Relaxed structures: BaPbZr2O6

In BaPbZr2O6, every Pb atom was replaced by Ca or Sn. Each began in the structure of BaPbZr2O6, and the atoms and the lattice relaxed within its symmetry.

BaPbZr2O6 (Amm2), relaxed in PBE (VASP):
{"group": "Amm2", "cell": {"a": 8.418, "b": 5.952, "c": 6.029}, "sites": [["Ba", "2b", 0.5, 0, 0.9973], ["O", "2a", 0, 0, 0.5377], ["O", "2b", 0.5, 0, 0.512], ["O", "8f", 0.2509, 0.2416, 0.7709], ["Pb", "2a", 0, 0, 0.9329], ["Zr", "4c", 0.2494, 0, 0.4972]]}
